Relaxed structures: In2GaAl3N6

One point defect at a time was put into In2GaAl3N6: N vacancy (next to 2 Al, 1 Ga and 1 In); N vacancy (next to 3 Al and 1 Ga); N vacancy (next to 3 Al and 1 In). The perfect cell has 36 atoms. Its lattice was held, and the atoms relaxed.

A neutral N vacancy (next to 2 Al, 1 Ga and 1 In) in In2GaAl3N6 (Cm), 36-atom cell, spin-polarized, relaxed in PBEsol:
35
Lattice="-1.9671 0 7.4551 -6.0138 -4.8673 -0.0125 6.0138 -4.8673 0.0125" pbc="T T T"
In -2.828 -4.867 0.461
In 3.186 -3.245 0.474
In 2.921 -6.49 0.596
Al 0.415 -8.235 0.863
Al 0.415 -4.744 0.863
Al 0.383 -1.622 0.885
N -4.737 -4.911 1.432
N 1.277 -3.201 1.444
N -1.167 -8.097 1.869
N -1.167 -4.883 1.869
N -1.256 -1.622 1.855
Al -1.367 -6.49 2.89
Al 4.643 -4.878 2.896
Al -1.371 -3.235 2.884
Ga 1.753 -6.49 3.258
Ga -4.271 -4.878 3.312
Ga 1.743 -3.234 3.325
N -3.159 -6.49 3.616
N 2.837 -4.859 3.624
N -3.177 -3.253 3.611
N -0.013 -6.49 4.268
N -6.039 -4.87 4.276
N -0.025 -3.243 4.289
Al -0.063 -8.117 5.363
Al -0.063 -4.862 5.363
Al -0.078 -1.622 5.366
In -2.777 -6.49 5.735
In 3.201 -4.886 5.763
In -2.813 -3.226 5.75
N -1.62 -8.114 6.459
N -1.62 -4.865 6.459
N -1.623 -1.622 6.453
N -4.695 -6.49 6.579
N 1.29 -4.905 6.636
N -4.723 -3.207 6.623

A neutral N vacancy (next to 3 Al and 1 Ga) in In2GaAl3N6 (Cm), 36-atom cell, spin-polarized, relaxed in PBEsol:
35
Lattice="-1.9671 0 7.4551 -6.0138 -4.8673 -0.0125 6.0138 -4.8673 0.0125" pbc="T T T"
In 3.162 -6.49 0.502
In -2.844 -4.875 0.457
In 3.17 -3.238 0.469
Al 0.425 -8.1 0.914
Al 0.425 -4.879 0.914
Al 0.419 -1.622 0.892
N -4.758 -4.864 1.41
N 1.255 -3.248 1.422
N 1.261 -6.49 1.474
N -1.216 -8.1 1.882
N -1.216 -4.879 1.882
N -1.212 -1.622 1.879
Al -1.477 -6.49 2.865
Al 4.636 -4.861 2.896
Al -1.378 -3.251 2.883
Ga -4.285 -4.853 3.286
Ga 1.729 -3.259 3.298
Ga 1.731 -6.49 3.384
N -3.242 -6.49 3.594
N 2.855 -4.842 3.631
N -3.158 -3.27 3.618
N -6.043 -4.873 4.266
N -0.029 -3.239 4.278
Al -0.091 -8.187 5.394
Al -0.091 -4.793 5.394
Al -0.067 -1.622 5.363
In -2.743 -6.49 5.694
In 3.227 -4.873 5.745
In -2.787 -3.24 5.732
N -1.629 -8.118 6.473
N -1.629 -4.862 6.473
N -1.619 -1.622 6.451
N -4.673 -6.49 6.561
N 1.306 -4.879 6.596
N -4.708 -3.233 6.583

A neutral N vacancy (next to 3 Al and 1 In) in In2GaAl3N6 (Cm), 36-atom cell, spin-polarized, relaxed in PBEsol:
35
Lattice="-1.9671 0 7.4551 -6.0138 -4.8673 -0.0125 6.0138 -4.8673 0.0125" pbc="T T T"
In -2.855 -4.856 0.457
In 3.159 -3.256 0.47
In 3.395 -6.49 0.661
Al 0.473 -1.622 0.801
Al 0.442 -8.084 0.882
Al 0.442 -4.895 0.882
N 1.322 -6.49 1.42
N -4.809 -4.883 1.421
N 1.205 -3.229 1.433
N -1.208 -8.068 1.856
N -1.208 -4.912 1.856
Al -1.388 -6.49 2.895
Al 4.609 -4.738 2.93
Al -1.405 -3.374 2.918
Ga 1.726 -6.49 3.303
Ga -4.296 -4.878 3.293
Ga 1.718 -3.234 3.305
N -3.192 -6.49 3.618
N 2.828 -4.857 3.623
N -3.186 -3.256 3.611
N -0.035 -6.49 4.288
N -6.058 -4.859 4.261
N -0.044 -3.253 4.274
Al -0.094 -1.622 5.336
Al -0.078 -8.083 5.396
Al -0.078 -4.897 5.396
In -2.804 -6.49 5.742
In -2.813 -3.259 5.743
In 3.2 -4.853 5.755
N -1.645 -1.622 6.404
N -1.641 -8.11 6.453
N -1.641 -4.87 6.453
N -4.738 -6.49 6.576
N 1.301 -4.91 6.635
N -4.713 -3.202 6.622
